Relaxed structures: Bi4Te3

One point defect at a time was put into Bi4Te3: Te vacancy (3-fold site); N interstitial. The perfect cell has 28 atoms. Its lattice was held, and the atoms relaxed.

A neutral Te vacancy (3-fold site) in Bi4Te3 (R-3m), 28-atom cell, relaxed in PBE+D3(BJ) (VASP):
{"group": "R3m", "cell": {"a": 8.89, "c": 41.507}, "sites": [["Bi", "3a", 0, 0, 0.1505], ["Bi", "3a", 0, 0, 0.2842], ["Bi", "3a", 0, 0, 0.7147], ["Bi", "3a", 0, 0, 0.8535], ["Bi", "9b", 0.001, 0.5005, 0.1466], ["Bi", "9b", 0.0059, 0.503, 0.7137], ["Bi", "9b", 0.0273, 0.5136, 0.2843], ["Bi", "9b", 0.171, 0.3419, 0.1886], ["Te", "3a", 0, 0, 0.4207], ["Te", "3a", 0, 0, 0.9957], ["Te", "9b", 0.0001, 0.5001, 0], ["Te", "9b", 0.0043, 0.5021, 0.5786], ["Te", "9b", 0.1668, 0.3336, 0.7558]]}

A neutral N interstitial in Bi4Te3 (R-3m), 28-atom cell, relaxed in PBE+D3(BJ) (VASP):
29
Lattice="8.8895 0 0 4.4448 7.6986 0 -4.4448 -2.5662 13.8357" pbc="T T T"
Te 4.433 0.007 0.055
Te 6.754 3.799 0.114
Bi 2.197 1.298 1.919
Bi 4.444 5.133 1.918
Bi 6.671 1.243 2.016
Bi 8.926 5.149 2.016
Te 4.436 2.59 3.664
Te 8.891 2.565 3.713
Te 6.642 6.411 3.664
Te 11.142 6.398 3.717
Bi 4.264 0.104 5.933
Bi -0.038 -0.004 6.042
Bi 2.206 3.884 6.042
Bi 6.671 3.847 6.102
Bi 6.544 1.175 7.656
Bi 2.137 1.333 7.739
Bi 4.436 5.137 7.734
Bi 8.922 5.293 7.656
Te -0.426 2.812 9.669
Te 2.192 -1.228 10.101
Te 4.382 2.565 10.101
Te -2.179 -1.308 10.164
N 0.816 2.095 11.109
Bi 6.56 3.911 11.727
Bi 4.513 -0.039 11.774
Bi 0.142 0.134 11.947
Bi 2.178 3.659 11.947
Te 4.401 -2.56 13.803
Te 6.64 1.318 13.803
